Computed properties of Cu2CaSnSe4 (I-42m)

Cu2CaSnSe4 was modelled from Cu2ZnSnSe4 (I-42m) by replacing Zn by Ca.

Method
Structure relaxed by PBEsol in the program GPAW. Also run on that structure: the hybrid HSE06 (VASP) and LDA+U (VASP; U = 4 eV on Cu d, U = 5 eV on Zn d).

Computing times, on virtual CPUs of a shared server
Method | k-points | One run
PBEsol (GPAW) | 6×6×6 | 3.1 min on 2 CPUs
LDA+U (VASP) | 6×6×6 | not given
mBJ (VASP) | 6×6×6 | not given
HSE06 (VASP) | 3×3×3 | not given
One run is the wall time to compute the 8-atom cell from scratch, at fixed geometry with those k-points, plus any analysis of its bands, orbitals and charges, which differs between methods.

Structure
The crystal is tetragonal (I-42m). Its primitive cell in JSON:
{"lattice_angstrom": [[-3.0448, 3.0448, 5.4574], [3.0448, -3.0448, 5.4574], [3.0448, 3.0448, -5.4574]], "species": ["Cu", "Cu", "Ca", "Se", "Se", "Se", "Se", "Sn"], "fractional": [[0.75, 0.25, 0.5], [0.25, 0.75, 0.5], [0.0, 0.0, 0.0], [0.5829, 0.5829, 0.4623], [0.8794, 0.4171, 0.0], [0.4171, 0.8794, 0.0], [0.1206, 0.1206, 0.5377], [0.5, 0.5, 0.0]]}

Ca has 4 Se at 2.82 Å; Cu has 4 Se at 2.43 Å; Sn has 4 Se at 2.57 Å.

Stability
At 0 K, the machine-learned potential PET-OMAD-S+D3(BJ) finds almost no stiffness against one strain.

Properties
Property | PBEsol | HSE06 | LDA+U
Band gap (eV) | 0.30 | 1.40 | 0.62
Formation energy (eV/atom) | −0.611 | n/a | n/a
Volume per atom (Å³) | 25.30 | n/a | n/a
Harmonic-mean electron mass (m_e) | 0.080 | n/a | 0.118

In PBEsol the gap is direct; the valence edge is mainly Cu d and Se p.